Relaxed structures: TaMo5

In TaMo5, every Mo atom was replaced by Nb or W. Each began in the structure of TaMo5, and the atoms and the lattice relaxed within its symmetry.

TaMo5 (Cmmm), relaxed in PBEsol (our DFT code):
{"group": "Cmmm", "cell": {"a": 4.459, "b": 9.471, "c": 4.45}, "sites": [["Mo", "2c", 0, 0.5, 0.5], ["Mo", "4i", 0, 0.3312, 0], ["Mo", "4j", 0, 0.1681, 0.5], ["Ta", "2a", 0, 0, 0]]}

TaMo5 (Cmmm), relaxed in LDA (VASP):
{"group": "Cmmm", "cell": {"a": 4.438, "b": 9.419, "c": 4.426}, "sites": [["Mo", "2c", 0, 0.5, 0.5], ["Mo", "4i", 0, 0.3314, 0], ["Mo", "4j", 0, 0.168, 0.5], ["Ta", "2a", 0, 0, 0]]}

TaMo5 (Cmmm), relaxed in HISS (our DFT code):
{"group": "Cmmm", "cell": {"a": 4.459, "b": 9.48, "c": 4.459}, "sites": [["Mo", "2c", 0, 0.5, 0.5], ["Mo", "4i", 0, 0.3301, 0], ["Mo", "4j", 0, 0.1687, 0.5], ["Ta", "2a", 0, 0, 0]]}

TaNb5 (Cmmm), relaxed in PBEsol (our DFT code):
{"group": "Cmmm", "cell": {"a": 4.63, "b": 9.829, "c": 4.625}, "sites": [["Nb", "2c", 0, 0.5, 0.5], ["Nb", "4i", 0, 0.332, 0], ["Nb", "4j", 0, 0.1667, 0.5], ["Ta", "2a", 0, 0, 0]]}

TaNb5 (Cmmm), relaxed in HISS (our DFT code):
{"group": "Cmmm", "cell": {"a": 4.648, "b": 9.924, "c": 4.668}, "sites": [["Nb", "2c", 0, 0.5, 0.5], ["Nb", "4i", 0, 0.3303, 0], ["Nb", "4j", 0, 0.1671, 0.5], ["Ta", "2a", 0, 0, 0]]}

TaNb5 (Cmmm), relaxed in HSE06 (our DFT code):
{"group": "Cmmm", "cell": {"a": 4.674, "b": 9.878, "c": 4.653}, "sites": [["Nb", "2c", 0, 0.5, 0.5], ["Nb", "4i", 0, 0.3312, 0], ["Nb", "4j", 0, 0.1672, 0.5], ["Ta", "2a", 0, 0, 0]]}

TaW5 (Cmmm), relaxed in PBEsol (our DFT code):
{"group": "Cmmm", "cell": {"a": 4.487, "b": 9.517, "c": 4.48}, "sites": [["Ta", "2a", 0, 0, 0], ["W", "2c", 0, 0.5, 0.5], ["W", "4i", 0, 0.3316, 0], ["W", "4j", 0, 0.1678, 0.5]]}

TaNb5 (Cmmm), held on the lattice of TaMo5, relaxed in PBEsol (our DFT code):
{"group": "Cmmm", "cell": {"a": 4.459, "b": 9.471, "c": 4.45}, "sites": [["Nb", "2c", 0, 0.5, 0.5], ["Nb", "4i", 0, 0.3321, 0], ["Nb", "4j", 0, 0.1671, 0.5], ["Ta", "2a", 0, 0, 0]]}

TaNb5 (Cmmm), held on the lattice of TaMo5, relaxed in r2SCAN (our DFT code):
{"group": "Cmmm", "cell": {"a": 4.487, "b": 9.535, "c": 4.48}, "sites": [["Nb", "2c", 0, 0.5, 0.5], ["Nb", "4i", 0, 0.3319, 0], ["Nb", "4j", 0, 0.167, 0.5], ["Ta", "2a", 0, 0, 0]]}

TaNb5 (Cmmm), held on the lattice of TaMo5, relaxed in HISS (our DFT code):
{"group": "Cmmm", "cell": {"a": 4.459, "b": 9.48, "c": 4.459}, "sites": [["Nb", "2c", 0, 0.5, 0.5], ["Nb", "4i", 0, 0.3311, 0], ["Nb", "4j", 0, 0.1678, 0.5], ["Ta", "2a", 0, 0, 0]]}

TaNb5 (Cmmm), held on the lattice of TaMo5, relaxed in HSE06 (our DFT code):
{"group": "Cmmm", "cell": {"a": 4.476, "b": 9.492, "c": 4.461}, "sites": [["Nb", "2c", 0, 0.5, 0.5], ["Nb", "4i", 0, 0.3311, 0], ["Nb", "4j", 0, 0.1679, 0.5], ["Ta", "2a", 0, 0, 0]]}
